Relaxed structures: InGaSb2

In InGaSb2, every Ga atom was replaced by B, Al or Au. Each began in the structure of InGaSb2, and the atoms and the lattice relaxed within its symmetry.

InAlSb2 (P3m1), held on the lattice of InGaSb2, relaxed in PBEsol (VASP):
{"group": "P3m1", "cell": {"a": 4.453, "c": 7.356}, "sites": [["Al", "1a", 0, 0, 0.4988], ["In", "1c", "2/3", "1/3", 0.0033], ["Sb", "1a", 0, 0, 0.8617], ["Sb", "1c", "2/3", "1/3", 0.3861]]}
